Relaxed structures: NbWS4

In NbWS4, one Nb atom in 4 was replaced by V, Sb or Ta. All runs used one cell of 24 atoms, in which the atoms and the lattice relaxed.

V substituting for Nb in NbWS4 (P-6m2), 1 in 4, spin-polarized, relaxed in PBE+D3(BJ) (GPAW):
{"group": "P-6m2", "cell": {"a": 6.413, "c": 11.961}, "sites": [["Nb", "3k", 0.5004, 0.0008, 0.5], ["S", "2g", 0, 0, 0.1299], ["S", "2h", "1/3", "2/3", 0.367], ["S", "6n", 0.3237, 0.1618, 0.3698], ["S", "6n", 0.5, 0, 0.13], ["V", "1b", 0, 0, 0.5], ["W", "1c", "1/3", "2/3", 0], ["W", "3j", 0.3333, 0.1667, 0]]}

Sb substituting for Nb in NbWS4 (P-6m2), 1 in 4, relaxed in PBE+D3(BJ) (GPAW):
{"group": "P-6m2", "cell": {"a": 6.523, "c": 12.03}, "sites": [["Nb", "3k", 0.5038, 0.0075, 0.5], ["S", "2g", 0, 0, 0.1278], ["S", "2h", "1/3", "2/3", 0.371], ["S", "6n", 0.0004, 0.5002, 0.1277], ["S", "6n", 0.3539, 0.177, 0.3633], ["Sb", "1b", 0, 0, 0.5], ["W", "1c", "1/3", "2/3", 0], ["W", "3j", 0.3334, 0.1667, 0]]}

Ta substituting for Nb in NbWS4 (P-6m2), 1 in 4, relaxed in PBE+D3(BJ) (GPAW):
{"group": "P-6m2", "cell": {"a": 6.449, "c": 12.002}, "sites": [["Nb", "3k", 0.003, 0.5015, 0.5], ["S", "2g", 0, 0, 0.129], ["S", "2h", "1/3", "2/3", 0.3664], ["S", "6n", 0.3335, 0.1667, 0.3677], ["S", "6n", 0.5, 0, 0.129], ["Ta", "1b", 0, 0, 0.5], ["W", "1c", "1/3", "2/3", 0], ["W", "3j", 0.3333, 0.1666, 0]]}
